Computed properties of Ag2CeAs2 (P-3m1)

Ag2CeAs2 was built from Li2CeAs2 (P-3m1) by replacing Li by Ag.

VASP relaxed the cell in PBE, with PBE PAW potentials (As, Ag, Ce), a 520 eV cutoff, Gaussian smearing of 0.1 eV. That geometry also served for r2SCAN (VASP). A copy was also relaxed with the machine-learned potential PET-OMat-S.

Computing times, on virtual CPUs of a shared server
Method | k-points | One run
PBE (VASP) | 8×8×5 | 1.7 min on 1 CPU
r2SCAN (VASP) | 8×8×5 | 4.1 min on 1 CPU
PET-OMat-S | n/a | under 1 s on 1 CPU
One run is the wall time to compute the 5-atom cell from scratch, at fixed geometry with those k-points, plus any analysis of its bands, orbitals and charges, which differs between methods.

data_Ag2CeAs2
_symmetry_space_group_name_H-M 'P-3m1'
_symmetry_Int_Tables_number 164
_cell_length_a 4.351
_cell_length_b 4.351
_cell_length_c 6.829
_cell_angle_alpha 90
_cell_angle_beta 90
_cell_angle_gamma 120
loop_
_atom_site_label
_atom_site_fract_x
_atom_site_fract_y
_atom_site_fract_z
Ag1 0.6667 0.3333 0.3692
As1 0.3333 0.6667 0.2271
Ce1 0 0 0

At 0 K, PET-OMat-S finds no imaginary vibration in a supercell of 40 atoms.

Band gap (eV): PBE gives 0.39, r2SCAN gives 0.48
Formation energy (eV/atom): PBE gives −0.602, PET-OMat-S gives −0.611
Volume per atom (Å³): PBE gives 22.39, PET-OMat-S gives 22.26
Bulk modulus (GPa): PET-OMat-S gives 75
Harmonic-mean hole mass (m_e): PBE gives 0.88, r2SCAN gives 0.88

In PBE the gap is indirect; the valence edge is mainly Ce f; the conduction edge is mainly Ce f.